Crystal record: Ta2AgCu (P4mm)

Ta2AgCu was modelled from Ti2AgCu (P4mm) by replacing Ti by Ta.

Method
The geometry is from r2SCAN (our DFT code, 500 eV cutoff) under symmetry constraints. Values from PBEsol (our DFT code) follow a separate relaxation.

Computing times, on virtual CPUs of a shared AMD EPYC server
Method | k-points | One run
r2SCAN (our DFT code) | 13×13×7 | 68 s on 1 CPU
PBEsol (our DFT code) | 13×13×7 | 36 s on 1 CPU
LAK (VASP) | 13×13×7 | not given
TM (VASP) | 13×13×7 | not given
HSE06 (our DFT code) | 11×11×6 | 70 s on 6 CPUs
One run is the wall time to compute the 4-atom cell from scratch, at fixed geometry with those k-points, plus any analysis of its bands, orbitals and charges, which differs between methods.

A machine-learned potential finds that this structure, once disturbed, distorts and gains at least 35 meV per atom. The plasma energy is the unscreened one, from the bands' slopes on the Fermi surface, which was sampled on a fine grid of its own, and not on the k-mesh. It is not the plasmon's energy, which is shifted by transitions between bands. Among metals that have been measured, Drude fits to optical data mostly come within 10% of such values for simple and noble metals. They are up to about 40% lower for transition metals and their compounds, and lower still for strongly correlated ones. The mean over directions is a root mean square, and can be far from the value in any one direction: here the values in the basal plane and along c differ by a factor of up to 1.5. Spin-orbit coupling can matter with Ta: in tests on metals with 5d elements, it lowered the plasma energy by 5% typically and 17% at most. The product ρλ of resistivity and mean free path follows from the Fermi surface alone, which was sampled on a fine grid of its own, and not on the k-mesh. It assumes one mean free path λ for all electrons, and gives neither ρ nor λ by itself. The smaller it is, the less resistivity a thin film's or wire's surfaces add. As a guide to real films it is rough: among metals that have been measured, fits to resistivity against thickness match it for some, and are larger for most, at times tenfold. The mean over directions is a harmonic one, and can be far from the value in any one direction: here the values in the basal plane and along c differ by a factor of up to 2.4. Spin-orbit coupling can matter with Ta: in tests on W and Pt, it raised ρλ by 10 to 25%.

Structure
The crystal is tetragonal (P4mm). Its primitive cell in POSCAR format:
Ta2AgCu
1.0
3.3219 0 0
0 3.3219 0
0 0 5.9281
Ta Cu Ag
2 1 1
Direct
0 0 0.004
0.5 0.5 0.2565
0 0 0.4962
0.5 0.5 0.7255

Stability
At 0 K, PBEsol finds it unstable against strain. In r2SCAN it is unstable against its elements.

Properties
Formation energy (eV/atom): r2SCAN gives 0.252, PBEsol gives 0.219
Volume per atom (Å³): r2SCAN gives 16.35, PBEsol gives 16.05
Drude plasma energy (mean over directions), in eV: r2SCAN gives 5.25, PBEsol gives 5.15
Resistivity times mean free path, ρλ (mean over directions), in 10⁻¹⁶ Ω m²: r2SCAN gives 8.5, PBEsol gives 8.6

It has no band gap in r2SCAN, and the states at the Fermi level are mainly Ta d. It has none in HSE06 either.